Relaxed structures: Ti2CN

In Ti2CN, one N atom in 7 was replaced by B or O. All runs used one cell of 28 atoms, in which the atoms and the lattice relaxed.

B substituting for N in Ti2CN (R-3m), 1 in 7, relaxed in PBEsol:
{"group": "R-3", "cell": {"a": 7.979, "c": 14.78}, "sites": [["B", "3b", 0, 0, 0.5], ["C", "3a", 0, 0, 0], ["C", "18f", 0.049, 0.2387, 0.6666], ["N", "18f", 0.0461, 0.2361, 0.1668], ["Ti", "6c", 0, 0, 0.2503], ["Ti", "18f", 0.0473, 0.2379, 0.9171], ["Ti", "18f", 0.0489, 0.2431, 0.4159]]}
